Relaxed structures: Cd2B2O5

In Cd2B2O5, one B atom in 8 (site 1 of 2) was replaced by Zn or Hg. All runs used one cell of 36 atoms, in which the atoms and the lattice relaxed.

Cd2B2O5 (P-1), relaxed in HSE06:
{"group": "P-1", "cell": {"a": 3.476, "b": 6.402, "c": 9.941, "alpha": 105.84, "beta": 91.27, "gamma": 91.07}, "sites": [["B", "2i", 0.3272, 0.327, 0.6555], ["B", "2i", 0.3279, 0.8742, 0.1799], ["Cd", "2i", 0.2276, 0.3485, 0.0934], ["Cd", "2i", 0.2464, 0.7784, 0.6259], ["O", "2i", 0.21, 0.0798, 0.1969], ["O", "2i", 0.2607, 0.2887, 0.5165], ["O", "2i", 0.2696, 0.7047, 0.0637], ["O", "2i", 0.275, 0.5247, 0.7473], ["O", "2i", 0.4652, 0.1534, 0.7023]]}

Zn substituting for B (site 1 of 2) in Cd2B2O5 (P-1), 1 in 8, spin-polarized, relaxed in HSE06:
36
Lattice="-6.947 -0.0607 0.0138 -3.3138 -6.598 -0.0871 -0.3439 3.9638 9.7573" pbc="T T T"
O -2.512 -2.433 0.268
O -5.986 -2.131 0.595
Cd -2.573 -4.601 0.795
Cd -6.032 -4.415 0.924
Zn -2.538 -1.243 1.59
B -5.785 -1.308 1.67
O -6.265 -0.059 1.845
O -2.749 0.412 2.211
O -7.921 -4.152 2.484
O -4.244 -4.008 2.464
O -4.942 -1.74 2.744
O -8.399 -1.903 3.213
B -4.519 -2.981 3.298
B -8.054 -3.204 3.407
Cd -0.992 0.585 3.628
Cd -4.458 0.423 3.667
O -4.424 -3.043 4.652
O -7.9 -3.364 4.763
O -2.728 0.446 5.04
O -6.22 0.485 5.013
Cd -9.706 -3.082 6.132
Cd -6.123 -3.114 6.107
B -6.034 0.385 6.346
B -2.508 0.383 6.36
O -5.569 -0.855 6.829
O -8.998 -0.917 6.879
O -6.246 1.431 7.209
O -2.693 1.454 7.182
O -7.875 -2.732 7.751
O -4.447 -2.658 7.752
B -8.249 -1.439 7.972
B -4.871 -1.375 7.952
Cd -4.55 1.743 8.677
Cd -8.009 1.747 8.767
O -8.021 -0.684 9.075
O -4.691 -0.623 9.062

Zn substituting for B (site 1 of 2) in Cd2B2O5 (P-1), 1 in 8, spin-polarized, relaxed in PBEsol:
36
Lattice="-6.8749 -0.0328 -0.0106 -3.254 -6.5186 -0.0375 -0.3211 3.8348 9.6927" pbc="T T T"
O -2.501 -2.366 0.281
O -5.903 -2.059 0.594
Cd -2.527 -4.539 0.809
Cd -5.963 -4.334 0.928
B -5.697 -1.259 1.696
Zn -2.507 -1.294 1.721
O -6.178 0.002 1.879
O -2.786 0.431 2.199
O -7.814 -3.977 2.378
O -4.177 -3.99 2.431
O -4.869 -1.71 2.772
B -4.441 -2.966 3.294
O -8.39 -1.814 3.267
B -7.963 -3.102 3.428
Cd -0.98 0.532 3.587
Cd -4.448 0.594 3.663
O -4.331 -3.087 4.646
O -7.748 -3.565 4.718
O -6.19 0.409 4.981
O -2.685 0.42 5.013
Cd -6.043 -3.162 6.047
Cd -9.507 -3.14 6.038
B -5.973 0.303 6.316
B -2.439 0.305 6.338
O -8.816 -0.962 6.787
O -5.483 -0.935 6.784
O -6.174 1.355 7.185
O -2.656 1.367 7.171
O -7.718 -2.772 7.72
O -4.301 -2.718 7.698
B -8.101 -1.474 7.914
B -4.765 -1.445 7.904
Cd -4.499 1.676 8.637
Cd -7.901 1.732 8.723
O -7.902 -0.697 9.018
O -4.6 -0.689 9.025

Zn substituting for B (site 1 of 2) in Cd2B2O5 (P-1), 1 in 8, spin-polarized, relaxed in r2SCAN:
36
Lattice="-6.8931 -0.0307 -0.0186 -3.2607 -6.5171 -0.0531 -0.3119 3.852 9.725" pbc="T T T"
O -2.495 -2.354 0.276
O -5.904 -2.045 0.589
Cd -2.533 -4.542 0.799
Cd -5.981 -4.327 0.92
B -5.717 -1.257 1.695
Zn -2.492 -1.298 1.715
O -6.213 -0.008 1.884
O -2.791 0.414 2.195
O -7.825 -3.97 2.369
O -4.191 -3.975 2.42
O -4.896 -1.709 2.774
B -4.459 -2.964 3.288
O -8.432 -1.824 3.268
B -7.983 -3.108 3.414
Cd -0.982 0.541 3.605
Cd -4.459 0.577 3.676
O -4.343 -3.089 4.633
O -7.767 -3.541 4.706
O -6.208 0.412 5.002
O -2.694 0.416 5.033
Cd -9.53 -3.102 6.033
Cd -6.054 -3.132 6.052
B -5.976 0.321 6.331
B -2.438 0.32 6.352
O -8.817 -0.937 6.798
O -5.469 -0.909 6.798
O -6.178 1.37 7.192
O -2.653 1.376 7.184
O -7.717 -2.743 7.727
O -4.293 -2.686 7.716
B -8.107 -1.453 7.924
B -4.761 -1.421 7.921
Cd -7.901 1.747 8.728
Cd -4.494 1.695 8.654
O -7.914 -0.686 9.029
O -4.607 -0.669 9.041

Hg substituting for B (site 1 of 2) in Cd2B2O5 (P-1), 1 in 8, spin-polarized, relaxed in HSE06:
36
Lattice="-6.9808 -0.0596 0.0388 -3.3284 -6.6131 -0.099 -0.3812 4.0081 9.8584" pbc="T T T"
O -2.475 -2.553 0.101
O -6.006 -2.076 0.624
Cd -2.581 -4.627 0.814
Cd -6.069 -4.29 0.974
Hg -2.602 -1.014 1.274
B -5.824 -1.287 1.734
O -6.25 -0.015 1.908
O -2.793 0.585 2.345
O -4.246 -3.967 2.48
O -8.005 -4.067 2.554
O -5.077 -1.754 2.854
B -4.569 -2.977 3.346
O -8.293 -1.825 3.372
B -8.08 -3.166 3.535
Cd -4.557 0.49 3.744
Cd -1.049 0.675 3.743
O -4.468 -3.109 4.7
O -7.97 -3.415 4.878
O -2.816 0.301 5.102
O -6.31 0.459 5.097
Cd -6.18 -3.093 6.153
Cd -9.766 -3.028 6.186
B -2.556 0.336 6.416
B -6.103 0.38 6.425
O -5.63 -0.848 6.92
O -9.067 -0.939 7.02
O -2.706 1.451 7.182
O -6.302 1.447 7.272
O -4.498 -2.655 7.819
O -7.902 -2.738 7.878
B -4.933 -1.379 8.046
B -8.29 -1.451 8.105
Cd -4.588 1.709 8.666
Cd -8.026 1.735 8.777
O -8.052 -0.684 9.197
O -4.766 -0.634 9.164

Hg substituting for B (site 1 of 2) in Cd2B2O5 (P-1), 1 in 8, spin-polarized, relaxed in PBEsol:
36
Lattice="-6.9173 -0.0318 0.0169 -3.2726 -6.5319 -0.0558 -0.3621 3.8884 9.8079" pbc="T T T"
O -2.446 -2.519 0.127
O -5.911 -1.992 0.621
Cd -2.531 -4.588 0.824
Cd -5.985 -4.208 0.957
Hg -2.643 -0.991 1.325
B -5.74 -1.249 1.777
O -6.142 0.042 1.97
O -2.84 0.646 2.368
O -4.154 -3.959 2.452
O -7.876 -3.881 2.468
O -5.048 -1.763 2.907
B -4.506 -2.991 3.349
O -8.279 -1.711 3.327
B -7.994 -3.015 3.524
Cd -1.022 0.589 3.692
Cd -4.543 0.652 3.768
O -4.404 -3.19 4.704
O -7.864 -3.517 4.813
O -2.797 0.243 5.076
O -6.272 0.404 5.081
Cd -9.624 -3.079 6.13
Cd -6.11 -3.129 6.118
B -6.042 0.314 6.411
B -2.508 0.262 6.395
O -8.912 -0.982 6.94
O -5.552 -0.917 6.893
O -2.676 1.373 7.171
O -6.23 1.385 7.265
O -7.745 -2.768 7.835
O -4.361 -2.704 7.785
B -4.837 -1.438 8.017
B -8.155 -1.479 8.051
Cd -4.54 1.657 8.664
Cd -7.931 1.715 8.756
O -4.682 -0.694 9.148
O -7.948 -0.702 9.152

Hg substituting for B (site 1 of 2) in Cd2B2O5 (P-1), 1 in 8, spin-polarized, relaxed in r2SCAN:
36
Lattice="-6.9207 -0.0193 0.0124 -3.2624 -6.5327 -0.074 -0.3629 3.9168 9.8578" pbc="T T T"
O -2.426 -2.507 0.11
O -5.901 -1.966 0.617
Cd -2.523 -4.581 0.816
Cd -5.982 -4.192 0.958
Hg -2.61 -0.976 1.303
B -5.765 -1.229 1.772
O -6.21 0.042 1.972
O -4.146 -3.902 2.438
O -2.833 0.641 2.371
O -7.871 -3.863 2.47
O -5.069 -1.733 2.907
B -4.507 -2.955 3.342
O -8.344 -1.742 3.393
B -8.007 -3.049 3.541
Cd -1.028 0.644 3.712
Cd -4.538 0.6 3.784
O -4.402 -3.159 4.692
O -7.864 -3.507 4.829
O -2.787 0.234 5.107
O -6.283 0.407 5.105
Cd -6.101 -3.09 6.141
Cd -9.629 -3.016 6.146
B -6.036 0.342 6.428
B -2.493 0.281 6.417
O -5.523 -0.877 6.915
O -8.888 -0.941 6.975
O -2.661 1.391 7.187
O -6.224 1.414 7.272
O -4.347 -2.662 7.815
O -7.726 -2.728 7.864
B -4.823 -1.401 8.045
B -8.14 -1.447 8.084
Cd -4.523 1.678 8.681
Cd -7.916 1.742 8.773
O -7.94 -0.682 9.189
O -4.683 -0.663 9.174
